Crystal record: SrFe9Si5 (P63/mmc)

The starting structure is that of SrNi9P5 (P63/mmc), with Ni replaced by Fe, and P replaced by Si.

VASP relaxed the atoms and the lattice in PBE, with PBE PAW potentials (Si, Fe_pv, Sr_sv), a 520 eV cutoff, Gaussian smearing of 0.1 eV and 5×5×3 k-points along the computed cell's own vectors. The spins are collinear and spin–orbit coupling is left out, so no moment has an orbital part. An atom's moment is the part within a sphere round it, so the atoms' moments needn't add up to the cell's. In a test, such moments on V to Ni lay typically 0.2 to 0.4 μB from measured ordered moments.

Computing times, on virtual CPUs of a shared Intel Xeon server
Method | k-points | Work | Runs | Total CPU time
PBE (VASP) | 5×5×3 | 1 cell of 30 atoms, relaxed | 2 | 1.9 h
A total includes any relaxation, mostly from another method's geometry, and further runs for band edges, spin states, other properties or references, whose cells and meshes can differ.

The PBE formation energy is against the pure elements, each relaxed by the same method, and has no fitted corrections. In a test on known compounds, such values lay typically 0.05 eV per atom from measured enthalpies, and over 0.18 in one case of ten. It doesn't show whether the crystal is stable against other compounds.

Net spin moment of the 30-atom cell: PBE gives 27.86 μB
Formation energy: PBE gives −0.293 eV/atom
Volume: PBE gives 13.89 Å³ per atom

In PBE the state given has parallel spins, and no gap or one of under 0.1 eV. Its spins started with sizes of 3 μB on Fe. The crystal was relaxed from a start with parallel spins. No other order was tried, so the true one is left open. The relaxation kept the symmetry of the atoms and their starting spins. Any distortions of under 0.02 Å were then averaged out.

The crystal is hexagonal, P63/mmc (No. 194), with a = 6.814 Å, c = 10.364 Å. These and the sites are of the conventional cell, and the computed one has 30 atoms.

Element | Site | Position | Spin moment in PBE (μB)
Si | 6h | 0.3096, 0.1548, 1/4 | −0.08
Si | 4f | 1/3, 2/3, 0.0640 | −0.08
Fe | 12k | 0.5378, 0.0757, 0.1116 | 1.78
Fe | 6h | 0.2128, 0.4256, 1/4 | 1.36
Sr | 2a | 0, 0, 0 | −0.04